SrCaCdTeO6 (Cm)

This crystal was modelled from Sr2MgTeO6 (C2/m) by replacing 50% of the Sr by Ca in an ordered pattern, then replacing Mg by Cd.

Structure relaxed by r2SCAN in our DFT code. Relaxed separately: the hybrid HSE06 (our DFT code) and PBEsol (our DFT code).

Computing times, on virtual CPUs of a shared AMD EPYC server
Method | k-points | One run
r2SCAN (our DFT code) | 6×6×6 | 2.5 min on 1 CPU
PBEsol (our DFT code) | 6×6×6 | 68 s on 1 CPU
r2SCAN+D3(BJ)-ATM (our DFT code) | 6×6×6 | 3.7 min on 1 CPU
HSE06 (our DFT code) | 3×3×3 | 62 s on 1 CPU
HSEsol+SOC (our DFT code) | 3×3×3 | 3.8 min on 2 CPUs
One run is the wall time to compute the 10-atom cell from scratch, at fixed geometry with those k-points, plus any analysis of its bands, orbitals and charges, which differs between methods. Semilocal runs correct the energies, forces and stresses of HSE06 (our DFT code) and HSEsol+SOC (our DFT code) for a coarse k-mesh, and a single run's time leaves them out.

A machine-learned potential finds that this structure, once disturbed, distorts and gains at least 19 meV per atom. Spin-orbit coupling is left out of the properties listed below, though the crystal holds Te. The HSE06 k-mesh is coarse, which can put its gap about 0.05 eV off.

The crystal is monoclinic (Cm). Its primitive cell in POSCAR format:
SrCaCdTeO6
1.0
4.9183 -2.8581 0.0362
4.9183 2.8581 0.0362
-3.2784 0 4.7387
O Cd Ca Sr Te
6 1 1 1 1
Direct
0.2777 0.2777 0.1639
0.7251 0.7251 0.8182
0.8024 0.3139 0.3412
0.2106 0.6668 0.673
0.6668 0.2106 0.673
0.3139 0.8024 0.3412
0.0017 0.0017 0.9996
0.2477 0.2477 0.7236
0.7539 0.7539 0.2655
0.5002 0.5002 0.5009

Property | r2SCAN | HSE06 | PBEsol
Band gap (eV) | 2.49 | 3.50 | 1.75
Formation energy (eV/atom) | −2.152 | −1.969 | −2.005
Volume per atom (Å³) | 13.39 | 13.38 | 13.32
Harmonic-mean electron mass (m_e) | 0.392 | 0.374 | 0.390
Harmonic-mean hole mass (m_e) | 1.41 | 1.22 | 1.38
Long-wavelength refractive index | 1.96 | n/a | 2.08

In r2SCAN the gap is indirect; the valence edge is mainly O p; the conduction edge is mainly O p, Cd s and O s. HLE16 in the program VASP disagrees on the harmonic-mean electron mass, giving 0.500 m_e.

At 0 K, r2SCAN finds no imaginary vibration at the zone centre, though PBEsol finds it unstable against strain.